Relaxed structures: PdSi

Films of PdSi with (001) faces were cut to different thicknesses. Each has the bulk's composition, and bare surfaces. The in-plane lattice was held at the bulk's, and all atoms relaxed.

The (001) surface of PdSi (P213), 4.8 Å film, relaxed in PBEsol (Quantum ESPRESSO):
8
Lattice="4.8242 0 0 0 4.8242 0 0 0 16.3256" pbc="T T F"
Si 4.064 3.151 6.663
Pd 3.175 0.827 6.782
Si 0.747 0.764 7.213
Pd 1.663 3.242 7.325
Pd 4.075 3.994 9
Si 3.159 1.648 9.112
Pd 0.763 1.585 9.544
Si 1.652 4.085 9.663

The (001) surface of PdSi (P213), 7.2 Å film, relaxed in PBEsol (Quantum ESPRESSO):
12
Lattice="4.8242 0 0 0 4.8242 0 0 0 18.7401" pbc="T T F"
Si 4.065 3.174 6.605
Pd 3.112 0.758 6.76
Si 0.686 0.772 7.137
Pd 1.679 3.176 7.495
Si 3.172 1.698 8.966
Pd 4.1 3.999 9.028
Pd 0.724 1.587 9.712
Si 1.652 4.11 9.774
Pd 3.145 0.764 11.245
Si 4.138 3.184 11.604
Pd 1.712 3.17 11.98
Si 0.76 0.762 12.135

The (001) surface of PdSi (P213), 9.7 Å film, relaxed in PBEsol (Quantum ESPRESSO):
16
Lattice="4.8242 0 0 0 4.8242 0 0 0 21.1547" pbc="T T F"
Si 4.039 3.159 6.567
Pd 3.107 0.718 6.741
Si 0.683 0.74 7.174
Pd 1.658 3.124 7.497
Si 3.203 1.682 8.927
Pd 4.136 4.037 9.021
Si 1.702 4.099 9.767
Pd 0.769 1.623 9.857
Pd 3.181 0.79 11.298
Si 4.114 3.137 11.388
Pd 1.724 3.199 12.134
Si 0.791 0.73 12.227
Pd 4.07 4.112 13.657
Si 3.095 1.672 13.981
Pd 0.695 1.694 14.413
Si 1.626 4.077 14.588
